Orthorhombic SrHfPt2 from first principles

SrHfPt2 was built from BaHfPt2 (Amm2; itself made from CePt by substitution) by replacing Ba by Sr.

How was it computed?
We optimised the atoms and lattice with plane-wave LDA in VASP, keeping the symmetry. For comparison we relaxed it with the machine-learned potential PET-OMAD-S.

Computing times, on virtual CPUs of a shared server
Method | k-points | One run
LDA (VASP) | 9×11×11 | 95 s on 2 CPUs
PET-OMAD-S | n/a | under 1 s on 1 CPU
One run is the wall time to compute the 4-atom cell from scratch, at fixed geometry with those k-points, plus any analysis of its bands, orbitals and charges, which differs between methods.

The cell's proportions changed by 32% as it relaxed. A machine-learned potential finds that this structure, once disturbed, distorts and gains at least 53 meV per atom. The density of states is a broadened average over interpolated bands, and can be 20% or more from the value at the Fermi level itself. The Fermi velocity is from interpolated bands, which at times puts it 10 to 20% too low.

What does the calculation predict?
Property | Method and value
Formation energy (eV/atom) | LDA gives −0.727, PET-OMAD-S gives −0.699
Volume per atom (Å³) | LDA gives 20.79, PET-OMAD-S gives 21.47
Bulk modulus (GPa) | PET-OMAD-S gives 61
Density of states at E_F (states/eV per atom) | LDA gives 0.51
Mean Fermi velocity (10⁵ m/s) | LDA gives 4.6

It has no band gap in LDA, and the states at the Fermi level are mainly Hf d, Pt p and Pt d.

What is known of its stability?
At 0 K, PET-OMAD-S finds it unstable, with imaginary vibration in a supercell of 64 atoms (down to 32i cm⁻¹).

Where are the atoms?
data_SrHfPt2
_symmetry_space_group_name_H-M 'Amm2'
_symmetry_Int_Tables_number 38
_cell_length_a 4.508
_cell_length_b 3.43
_cell_length_c 10.757
_cell_angle_alpha 90
_cell_angle_beta 90
_cell_angle_gamma 90
loop_
_atom_site_label
_atom_site_fract_x
_atom_site_fract_y
_atom_site_fract_z
Sr1 0.5 0 0.1468
Hf1 0 0 0.8758
Pt1 0.5 0 0.4084
Pt2 0 0 0.5691